Crystal record: GeCN2H5Cl3 (Amm2)

This crystal was built from SnCN2H5I3 (Amm2) by replacing I by Cl, then replacing Sn by Ge.

How was it computed?
Structure relaxed by PBE+D3(BJ) in the program VASP. Relaxed separately: the machine-learned potential SevenNet-l3i5+D3(BJ).

Computing times, on virtual CPUs of a shared server
Method | k-points | One run
PBE+D3(BJ) (VASP) | 5×5×5 | 96 s on 1 CPU
TPSS (VASP) | 5×5×5 | 3.6 min on 1 CPU
SevenNet-l3i5+D3(BJ) | n/a | under 1 s on 1 CPU
One run is the wall time to compute the 12-atom cell from scratch, at fixed geometry with those k-points, plus any analysis of its bands, orbitals and charges, which differs between methods.

A machine-learned potential finds that this structure, once disturbed, distorts and gains at least 38 meV per atom. The formation energy's elemental references include diamond-cubic C.

Where are the atoms?
The crystal is orthorhombic (Amm2). Its primitive cell in POSCAR format:
GeCN2H5Cl3
1.0
5.8875 0 0
0 4.0929 3.7713
0 -4.0929 3.7713
H C N Ge Cl
5 1 2 1 3
Direct
0.7967 0.3006 0.3006
0.2033 0.3006 0.3006
0.6626 0.0903 0.0903
0.3374 0.0903 0.0903
0 0.9374 0.9374
0 0.0825 0.0825
0.8048 0.1654 0.1654
0.1952 0.1654 0.1654
0.5 0.6396 0.6396
0.5 0.6507 0.0572
0.5 0.0572 0.6507
0 0.593 0.593

What does the calculation predict?
Band gap (eV): PBE+D3(BJ) gives 1.95
Formation energy (eV/atom): PBE+D3(BJ) gives −0.557, SevenNet-l3i5+D3(BJ) gives −0.554
Volume per atom (Å³): PBE+D3(BJ) gives 15.15, SevenNet-l3i5+D3(BJ) gives 15.04
Harmonic-mean electron mass (m_e): PBE+D3(BJ) gives 0.382

In PBE+D3(BJ) the gap is direct; the valence edge is mainly Cl p and Ge s; the conduction edge is mainly Ge p. Local-orbital LDA in the program CP2K disagrees on the volume per atom, giving 13.73 Å³.

What is known of its stability?
At 0 K, PBE+D3(BJ) finds it unstable, with imaginary vibration at the zone centre (down to 323i cm⁻¹).